Crystal record: RbLi2AcBi2 (P-3m1)

The starting structure is a calculated one from the Alexandria database (agm004745149).

The geometry is from HSE06 (VASP, 520 eV cutoff) under symmetry constraints. Single-point runs followed with the hybrid HSE03 (VASP). Values from r2SCAN (VASP) and the machine-learned potential MACE-MPA-0 follow a separate relaxation.

Computing times, on virtual CPUs of a shared Intel Xeon server
Method | k-points | One run
HSE06 (VASP) | 3×3×2 | 6.2 min on 2 CPUs
r2SCAN (VASP) | 6×6×3 | 3.2 min on 1 CPU
HSE03 (VASP) | 4×4×2 | 83 s on 8 CPUs
MACE-MPA-0 | n/a | under 1 s on 1 CPU
One run is the wall time to compute the 6-atom cell from scratch, at fixed geometry with those k-points, plus any analysis of its bands, orbitals and charges, which differs between methods. Semilocal runs correct the energies, forces and stresses of HSE06 (VASP) for a coarse k-mesh, and a single run's time leaves them out.

Spin-orbit coupling is left out of the properties listed below, though the crystal holds Ac and Bi. HSE03 is the screened hybrid HSE with about the range that was first printed for it, which is shorter than HSE06's. The HSE06 k-mesh is coarse, which can put its gap about 0.05 eV off.

Property | Method and value
Band gap (eV) | HSE06 gives 1.18, r2SCAN gives 1.03, HSE03 gives 1.02
Formation energy (eV/atom) | HSE06 gives −0.822, r2SCAN gives −0.863, MACE-MPA-0 gives −0.674
Volume per atom (Å³) | HSE06 gives 33.54, r2SCAN gives 33.71, MACE-MPA-0 gives 34.26
Bulk modulus (GPa) | MACE-MPA-0 gives 17
Harmonic-mean electron mass (m_e) | r2SCAN gives 0.819
Harmonic-mean hole mass (m_e) | r2SCAN gives 0.24
Shear modulus (GPa) | MACE-MPA-0 gives 13
Debye temperature from elasticity (K) | MACE-MPA-0 gives 150

In HSE06 the gap is indirect; the valence edge is mainly Bi p. PBEsol in the program VASP disagrees on the harmonic-mean electron mass, giving 0.514 m_e.

At 0 K, PBEsol in the program VASP finds no imaginary vibration at the zone centre, though MACE-MPA-0 finds a vibration that is very soft or unstable.

data_RbLi2AcBi2
_symmetry_space_group_name_H-M 'P-3m1'
_symmetry_Int_Tables_number 164
_cell_length_a 4.914
_cell_length_b 4.914
_cell_length_c 9.624
_cell_angle_alpha 90
_cell_angle_beta 90
_cell_angle_gamma 120
loop_
_atom_site_label
_atom_site_fract_x
_atom_site_fract_y
_atom_site_fract_z
Li1 0.3333 0.6667 0.2646
Rb1 0 0 0
Bi1 0.6667 0.3333 0.289
Ac1 0 0 0.5